Tetragonal BeZn2S2Se from first principles

BeZn2S2Se was derived from MgZn2S2Se (I-4m2; itself made from ZnS by substitution) by replacing Mg by Be.

We optimised the atoms and lattice with plane-wave r2SCAN in VASP, keeping the symmetry. We then ran the hybrid HSE06 (VASP) on the result.

Computing times, on virtual CPUs of a shared Intel Xeon server
Method | k-points | One run
r2SCAN (VASP) | 7×7×7 | 3.1 min on 1 CPU
mBJ (VASP) | 7×7×7 | 84 s on 1 CPU
HSE06 (VASP) | 4×4×4 | 3.7 min on 4 CPUs
DD-r2SCANH (VASP) | 4×4×4 | 3.5 min on 4 CPUs
One run is the wall time to compute the 6-atom cell from scratch, at fixed geometry with those k-points, plus any analysis of its bands, orbitals and charges, which differs between methods. One run of DD-r2SCANH (VASP) leaves out the run for its permittivity.

The formation energy's elemental references include the S8 molecule. A mobility here is the drift mobility that phonons alone allow, with no impurities, defects or alloy disorder; a Hall mobility can be 0.6 to 2 times that. It is from the Boltzmann equation at the r2SCAN geometry, with bands fitted to a separate HSE06 run and spin–orbit coupling added. The phonons and couplings are PBEsol's, as the program for them takes no meta-GGA. The phonons are adjusted to match the speeds of sound and zone-centre vibrations of r2SCAN (VASP), and PBEsol's permittivity is lowered by a rule tuned to measured ones. In tests with r2SCAN the mobility was 0.7 to 1.2 times the highest measured one for the purest crystals (Si, Ge, GaAs and InP). Across 33 crystals this ratio was typically 1.3, as it was with PBEsol, and between 0.8 and 5 in four cases out of five. A change of under about 10% can be numerical.

data_BeZn2S2Se
_symmetry_space_group_name_H-M 'I-4m2'
_symmetry_Int_Tables_number 119
_cell_length_a 3.74
_cell_length_b 3.74
_cell_length_c 16.082
_cell_angle_alpha 90
_cell_angle_beta 90
_cell_angle_gamma 90
loop_
_atom_site_label
_atom_site_fract_x
_atom_site_fract_y
_atom_site_fract_z
Be1 0 0 0
S1 0.5 0 0.0693
Zn1 0 0 0.3446
Se1 0 0.5 0.25

Band gap (eV): r2SCAN gives 2.97, HSE06 gives 3.56
Formation energy (eV/atom): r2SCAN gives −0.966
Volume per atom (Å³): r2SCAN gives 18.74
Electron mobility at 300 K (mean over directions), in cm²/(V s): r2SCAN gives 459

In r2SCAN the gap is direct; the valence edge is mainly Se p and S p; the conduction edge is mainly Zn s and S s.

At 0 K, r2SCAN finds no imaginary vibration at the zone centre.